TiIr (Cmcm)

TiIr was derived from VIr (Cmcm) by replacing V by Ti.

Our DFT code relaxed the cell in r2SCAN, with our DFT code's soft PAW datasets, plane waves to 500 eV, Gaussian smearing of 0.1 eV. That geometry also served for all-electron LDA+SOC (FLEUR). A copy was also relaxed with the hybrid HSE06 (our DFT code) and PBEsol (our DFT code).

Computing times, on virtual CPUs of a shared AMD EPYC server
Method | k-points | One run
r2SCAN (our DFT code) | 7×7×9 | 77 s on 1 CPU
PBEsol (our DFT code) | 7×7×9 | 44 s on 1 CPU
LDA+SOC (FLEUR) | 7×7×9 | not given
OFR2 (VASP) | 7×7×9 | not given
r2SCAN+SOC (our DFT code) | 7×7×9 | 74 s on 2 CPUs
HSE06 (our DFT code) | 6×6×7 | 59 s on 4 CPUs
PBEsol+DMFT (w2dynamics) | 8×6×6 | not given
One run is the wall time to compute the 8-atom cell from scratch, at fixed geometry with those k-points, plus any analysis of its bands, orbitals and charges, which differs between methods. DMFT's k-points and times are for primitive cells, which can have fewer atoms, and one run covers its bands and all the iterations of its loop.

HSE06 tends to make a metal's bands too wide and its moments too large, so a GGA is often nearer to measurement. The density of states is a broadened average over interpolated bands, and can be 20% or more from the value at the Fermi level itself.

The crystal is orthorhombic (Cmcm). Its primitive cell in extended XYZ format, in Å:
8
Lattice="3.4487 -4.0955 0 3.4487 4.0955 0 0 0 4.207" pbc="T T T"
Ti 3.449 -3.197 3.155
Ti 3.449 3.197 1.052
Ti 3.449 1.166 3.155
Ti 3.449 -1.166 1.052
Ir 5.029 -1.018 3.155
Ir 1.869 1.018 1.052
Ir 5.029 1.018 1.052
Ir 1.869 -1.018 3.155

At 0 K, PBEsol finds an imaginary vibration in a supercell of 96 atoms, which may only come from too few k-points, though PBEsol in the program Quantum ESPRESSO finds no imaginary vibration at the zone centre.

Property | Method and value
Formation energy (eV/atom) | r2SCAN gives −0.955, HSE06 gives −1.044, PBEsol gives −0.859
Volume per atom (Å³) | r2SCAN gives 14.86, HSE06 gives 14.75, PBEsol gives 14.59
Bulk modulus (GPa) | HSE06 gives 254, PBEsol gives 248
Density of states at E_F (states/eV per atom) | r2SCAN gives 0.77, HSE06 gives 0.40, PBEsol gives 0.87, LDA+SOC gives 0.90
Shear modulus (GPa) | HSE06 gives 106, PBEsol gives 87
Debye temperature from elasticity (K) | HSE06 gives 380, PBEsol gives 346

It has no band gap in r2SCAN, and the states at the Fermi level are mainly Ti d. It has none in HSE06 either. Dynamical mean-field theory (PBEsol+DMFT in w2dynamics; U = 3.7 eV and J = 0.57 eV on Ti d) describes the paramagnet at 600 K. Such results depend on U and J. The paramagnet is a Fermi liquid. It has a mass enhancement of 1.1 and no large unscreened d moment.